Crystal record: Ga2ZnSnO6 (P-6m2)

Ga2ZnSnO6 was derived from Sc2CdSnO6 (P-6m2; itself made from InGaO3 by substitution) by replacing Cd by Zn, then replacing Sc by Ga.

We optimised the atoms and lattice with plane-wave PBEsol in VASP, keeping the symmetry. For comparison we relaxed it with the machine-learned potential MACE-MPA-0.

Computing times, on virtual CPUs of a shared server
Method | k-points | One run
PBEsol (VASP) | 10×10×3 | 4.4 min on 1 CPU
MACE-MPA-0 | n/a | under 1 s on 1 CPU
One run is the wall time to compute the 10-atom cell from scratch, at fixed geometry with those k-points, plus any analysis of its bands, orbitals and charges, which differs between methods.

A machine-learned potential finds that this structure, once disturbed, distorts and gains at least 196 meV per atom.

The crystal is hexagonal (P-6m2). Its primitive cell in POSCAR format:
Ga2ZnSnO6
1.0
3.3413 0 0
-1.6707 2.8937 0
0 0 11.9287
O Ga Zn Sn
6 2 1 1
Direct
0.3333 0.6667 0.1827
0.6667 0.3333 0.6679
0.6667 0.3333 0.3321
0.3333 0.6667 0.8173
0 0 0
0 0 0.5
0 0 0.2314
0 0 0.7686
0.3333 0.6667 0
0.6667 0.3333 0.5

Zn has 5 O at 1.93 to 2.18 Å; Ga has 6 O at 2.01 to 2.27 Å; Sn has 5 O at 1.93 to 2.00 Å.

At 0 K, MACE-MPA-0 finds it unstable against strain.

Method | Formation energy (eV/atom) | Volume per atom (Å³)
PBEsol | −1.443 | 11.53
MACE-MPA-0 | −1.519 | 12.01

It has no band gap in PBEsol.